Relaxed structures: CV2

Biaxial strain was applied to CV2 in the (0001) plane. Positive strain is tensile. The atoms and the rest of the lattice relaxed, so that the only stress is the imposed one.

CV2 (P-3m1), +0.75% biaxial strain in the (0001) plane, relaxed in PBEsol (our DFT code):
{"group": "P-3m1", "cell": {"a": 2.881, "c": 4.463}, "sites": [["C", "1a", 0, 0, 0], ["V", "2d", "1/3", "2/3", 0.253]]}

CV2 (P-3m1), +0.75% biaxial strain in the (0001) plane, relaxed in r2SCAN (our DFT code):
{"group": "P-3m1", "cell": {"a": 2.899, "c": 4.487}, "sites": [["C", "1a", 0, 0, 0], ["V", "2d", "1/3", "2/3", 0.2537]]}

CV2 (P-3m1), +1.5% biaxial strain in the (0001) plane, relaxed in PBEsol (our DFT code):
{"group": "P-3m1", "cell": {"a": 2.902, "c": 4.448}, "sites": [["C", "1a", 0, 0, 0], ["V", "2d", "1/3", "2/3", 0.2522]]}

CV2 (P-3m1), +1.5% biaxial strain in the (0001) plane, relaxed in r2SCAN (our DFT code):
{"group": "P-3m1", "cell": {"a": 2.92, "c": 4.473}, "sites": [["C", "1a", 0, 0, 0], ["V", "2d", "1/3", "2/3", 0.253]]}

CV2 (P-3m1), +2.25% biaxial strain in the (0001) plane, relaxed in PBEsol (our DFT code):
{"group": "P-3m1", "cell": {"a": 2.924, "c": 4.434}, "sites": [["C", "1a", 0, 0, 0], ["V", "2d", "1/3", "2/3", 0.2514]]}

CV2 (P-3m1), +2.25% biaxial strain in the (0001) plane, relaxed in PBE (VASP):
{"group": "P-3m1", "cell": {"a": 2.958, "c": 4.482}, "sites": [["C", "1a", 0, 0, 0], ["V", "2d", "1/3", "2/3", 0.2512]]}

CV2 (P-3m1), +2.25% biaxial strain in the (0001) plane, relaxed in r2SCAN (our DFT code):
{"group": "P-3m1", "cell": {"a": 2.942, "c": 4.459}, "sites": [["C", "1a", 0, 0, 0], ["V", "2d", "1/3", "2/3", 0.2522]]}

CV2 (P-3m1), +2.25% biaxial strain in the (0001) plane, other dimensions held, relaxed in PBEsol (our DFT code):
{"group": "P-3m1", "cell": {"a": 2.924, "c": 4.479}, "sites": [["C", "1a", 0, 0, 0], ["V", "2d", "1/3", "2/3", 0.2504]]}

CV2 (P-3m1), +2.25% biaxial strain in the (0001) plane, other dimensions held, relaxed in r2SCAN (our DFT code):
{"group": "P-3m1", "cell": {"a": 2.942, "c": 4.501}, "sites": [["C", "1a", 0, 0, 0], ["V", "2d", "1/3", "2/3", 0.2513]]}
